Relaxed structures: HfZrO4

Films of HfZrO4 with (001) faces were cut to different thicknesses. Each has the bulk's composition, and bare surfaces. Indices refer to the conventional cell of the ordered crystal (P21/m). On the tetragonal axes of the simpler crystal in which Zr and Hf aren't told apart, (001) is of the type {100}. The in-plane lattice was held at the bulk's, and all atoms relaxed.

The (001) surface of HfZrO4 (P21/m), 7.1 Å film, relaxed in PBEsol (VASP) (doubtful: the cells may differ in a second way, such as a distortion that only some of them made, so their differences needn't come from the stated change):
12
Lattice="5.1533 0 0 0 3.5704 0 0 0 18.3911" pbc="T T F"
O 2.04 2.678 6.413
O 4.805 2.678 6.361
Hf 0.78 0.893 6.778
Zr 3.404 2.678 7.878
O 4.526 0.893 8.169
O 2.036 0.893 8.331
O 3.117 2.678 10.06
O 0.627 2.678 10.222
Zr 1.749 0.893 10.513
Hf 4.373 2.678 11.613
O 0.348 0.893 12.03
O 3.113 0.893 11.978

The (001) surface of HfZrO4 (P21/m), 14.3 Å film, relaxed in PBEsol (VASP) (doubtful: the cells may differ in a second way, such as a distortion that only some of them made, so their differences needn't come from the stated change):
24
Lattice="5.1533 0 0 0 3.5704 0 0 0 25.5284" pbc="T T F"
O 4.064 2.678 6.223
O 1.307 2.678 6.288
Hf 0.038 0.893 6.623
Zr 2.672 2.678 7.769
O 3.804 0.893 8.039
O 1.302 0.893 8.171
O 2.316 2.678 9.935
O 4.966 2.678 10.063
Zr 0.855 0.893 10.274
Hf 3.532 2.678 11.564
O 4.56 0.893 11.788
O 2.09 0.893 11.894
O 3.063 2.678 13.635
O 0.593 2.678 13.74
Hf 1.621 0.893 13.964
Zr 4.297 2.678 15.254
O 0.187 0.893 15.465
O 2.837 0.893 15.593
O 3.851 2.678 17.357
O 1.349 2.678 17.49
Zr 2.481 0.893 17.76
Hf 5.115 2.678 18.906
O 3.846 0.893 19.241
O 1.089 0.893 19.305

The (001) surface of HfZrO4 (P21/m), 21.4 Å film, relaxed in PBEsol (VASP) (doubtful: the cells may differ in a second way, such as a distortion that only some of them made, so their differences needn't come from the stated change):
36
Lattice="5.1533 0 0 0 3.5704 0 0 0 32.6657" pbc="T T F"
O 3.434 2.678 6.109
O 0.678 2.678 6.175
Hf 4.561 0.893 6.506
Zr 2.043 2.678 7.657
O 3.176 0.893 7.926
O 0.672 0.893 8.055
O 1.682 2.678 9.822
O 4.328 2.678 9.951
Zr 0.215 0.893 10.15
Hf 2.895 2.678 11.461
O 3.927 0.893 11.68
O 1.45 0.893 11.768
O 2.396 2.678 13.519
O 5.061 2.678 13.625
Hf 0.924 0.893 13.81
Zr 3.609 2.678 15.175
O 2.134 0.893 15.434
O 4.656 0.893 15.36
O 3.018 2.678 17.232
O 0.496 2.678 17.306
Zr 1.543 0.893 17.49
Hf 4.228 2.678 18.856
O 0.092 0.893 19.041
O 2.756 0.893 19.147
O 3.702 2.678 20.898
O 1.226 2.678 20.985
Hf 2.257 0.893 21.204
Zr 4.937 2.678 22.515
O 0.825 0.893 22.715
O 3.47 0.893 22.844
O 4.48 2.678 24.611
O 1.977 2.678 24.74
Zr 3.11 0.893 25.009
Hf 0.592 2.678 26.16
O 4.475 0.893 26.491
O 1.718 0.893 26.557
